Relaxed structures: TeSe5

One point defect at a time was put into TeSe5: Te-on-Se antisite (site 2 of 6); H interstitial. The perfect cell has 36 atoms. Its lattice was held, and the atoms relaxed.

TeSe5 (P1), relaxed in PBE+D3(BJ) (VASP):
36
Lattice="8.1883 -0.0208 5.2856 4.141 7.0851 -5.2854 -4.0792 7.1245 5.2851" pbc="T T T"
Se 3.682 8.013 -3.521
Se 1.578 2.698 -1.761
Se 7.655 6.145 -1.783
Se 3.663 6.275 -1.76
Se 1.569 9.681 -1.742
Se 3.129 10.583 -0.082
Se 3.072 3.55 -0.001
Te 9.335 7.026 0.05
Te 1.136 7.053 0.05
Se 5.158 7.157 -0.002
Te 5.571 4.468 1.711
Te 1.503 11.587 1.711
Se 3.528 0.861 1.842
Se 1.573 4.422 1.763
Se 9.771 4.395 1.764
Se -0.54 7.979 1.841
Se 3.671 8.019 1.765
Se 7.659 7.952 1.842
Se 5.703 11.513 1.763
Se 5.627 2.569 3.544
Se 1.567 2.705 3.524
Se -0.555 6.178 3.502
Se 7.644 6.151 3.503
Se 3.653 6.282 3.525
Se 1.559 9.687 3.544
Se 5.698 9.796 3.524
Se 7.187 3.471 5.204
Se 3.118 10.59 5.204
Se 3.061 3.556 5.284
Te 1.125 7.059 5.335
Se -3.051 7.19 5.283
Se 5.148 7.163 5.284
Se 7.192 10.647 5.284
Te 5.561 4.475 6.996
Se 3.661 8.025 7.05
Se 3.642 6.288 8.81

A neutral Te-on-Se antisite (site 2 of 6) in TeSe5 (P1), 36-atom cell, relaxed in PBE+D3(BJ) (VASP):
36
Lattice="8.1883 -0.0208 5.2856 4.141 7.0851 -5.2854 -4.0792 7.1245 5.2851" pbc="T T T"
Se 3.664 8.04 -3.528
Se 7.623 6.096 -1.786
Se 3.66 6.311 -1.761
Se 1.571 2.669 -1.73
Se 1.573 9.701 -1.734
Se 3.133 10.607 -0.076
Se 3.096 3.55 0
Se 5.144 7.246 -0.028
Te 9.31 6.941 0.081
Te 1.142 7.067 0.054
Te 5.592 4.554 1.629
Te 1.491 11.594 1.712
Se 3.496 0.805 1.819
Se 1.633 4.445 1.773
Se 9.769 4.354 1.795
Se -0.546 7.977 1.843
Se 3.666 8.062 1.753
Se 5.707 11.512 1.782
Se 7.659 7.946 1.856
Te 5.55 2.475 3.532
Se 1.586 2.723 3.518
Se 7.657 6.143 3.516
Se -0.558 6.169 3.495
Se 3.676 6.292 3.507
Se 1.56 9.682 3.533
Se 5.714 9.78 3.525
Se 3.137 10.582 5.173
Se 7.24 3.512 5.278
Se 3.097 3.551 5.296
Te 1.137 7.033 5.318
Se -3.084 7.187 5.278
Se 5.164 7.16 5.266
Se 7.194 10.635 5.297
Te 5.551 4.502 7.012
Se 3.638 8.024 7.045
Se 3.609 6.281 8.809

A neutral H interstitial in TeSe5 (P1), 36-atom cell, spin-polarized, relaxed in PBE+D3(BJ) (VASP):
37
Lattice="8.1883 -0.0208 5.2856 4.141 7.0851 -5.2854 -4.0792 7.1245 5.2851" pbc="T T T"
Se 3.652 8.022 -3.537
Se 3.618 6.247 -1.811
Se 7.64 6.161 -1.822
Se 1.541 2.681 -1.729
Se 1.526 9.736 -1.72
Se 3.187 10.593 -0.116
Se 3.043 3.552 0.011
Te 1.016 7.046 -0.015
Se 5.105 7.106 -0.049
Te 9.318 7.044 0.079
Te 5.541 4.444 1.697
Se 3.475 7.834 1.666
Se 5.677 11.601 1.655
Te 1.657 11.685 1.726
Se 3.503 0.891 1.815
Se 1.523 4.422 1.75
Se 9.79 4.414 1.834
Se 7.6 7.997 1.805
Se -0.583 8.052 1.819
H 4.683 9.059 2.677
Se 7.506 6.182 3.446
Se 5.718 9.926 3.425
Se 5.594 2.555 3.548
Se 1.537 2.702 3.5
Se -0.606 6.22 3.459
Se 3.569 6.193 3.513
Se 1.586 9.736 3.518
Se 7.141 3.491 5.205
Se 3.057 3.585 5.235
Se 5.072 7.204 5.239
Se 3.145 10.633 5.214
Te 1.094 7.125 5.278
Se -3.085 7.215 5.266
Se 7.427 10.776 5.653
Te 5.516 4.508 6.994
Se 3.606 8.027 7.029
Se 3.59 6.284 8.803
